Relaxed structures: TaCo3

Superlattices of TaCo3 and TiCo3 were built with (001) interfaces. Each has n planes of Ta and then n of Ti, and n was varied. Each stands free: its atoms and lattice relaxed, so the two kinds of layer share one in-plane lattice. The two pure crystals are given unstrained, in the same structure.

TaCo3 (I4/mmm), relaxed in PBEsol (GPAW):
{"group": "I4/mmm", "cell": {"a": 3.606, "c": 14.374}, "sites": [["Co", "4c", 0, 0.5, 0], ["Co", "4d", 0, 0.5, 0.25], ["Co", "4e", 0, 0, 0.3761], ["Ta", "4e", 0, 0, 0.1253]]}

TiCo3 (I4/mmm), spin-polarized, relaxed in PBEsol (GPAW) (doubtful):
{"group": "I4/mmm", "cell": {"a": 3.537, "c": 14.167}, "sites": [["Co", "4c", 0, 0.5, 0], ["Co", "4d", 0, 0.5, 0.25], ["Co", "4e", 0, 0, 0.3731], ["Ti", "4e", 0, 0, 0.1216]]}
